Crystal record: SnGe4Se5 (Cm)

SnGe4Se5 was built from SnGe4Te5 (Cm; itself made from GeTe by substitution) by replacing Te by Se.

Method
Structure relaxed by PBEsol in the program GPAW. Relaxed separately: the machine-learned potential MACE-MPA-0.

Computing times, on virtual CPUs of a shared Intel Xeon server
Method | k-points | One run
PBEsol (GPAW) | 5×5×8 | 4.3 min on 8 CPUs
TPSS (VASP) | 5×5×8 | not given
MACE-MPA-0 | n/a | under 1 s on 1 CPU
One run is the wall time to compute the 10-atom cell from scratch, at fixed geometry with those k-points, plus any analysis of its bands, orbitals and charges, which differs between methods.

Properties
Property | PBEsol | MACE-MPA-0
Formation energy (eV/atom) | −0.280 | −0.258
Volume per atom (Å³) | 22.82 | 24.56
Bulk modulus (GPa) | n/a | 32

Stability
At 0 K, MACE-MPA-0 finds no imaginary vibration in a supercell of 40 atoms.

Structure
Monoclinic, Cm (No. 8), with a = 6.887 Å, b = 19.921 Å, c = 4.028 Å, β = 124.3°
Ge 4b (0.196, 0.2026, 0.995), 4b (0.194, 0.3982, 0.991)
Sn 2a (0.204, 0, 0.014)
Se 4b (0.227, 0.3013, 0.568), 4b (0.227, 0.1070, 0.563), 2a (0.713, 0, 0.566)

Sn has 6 Se at 2.80 to 3.01 Å; Ge has 6 Se at 2.66 to 3.04 Å.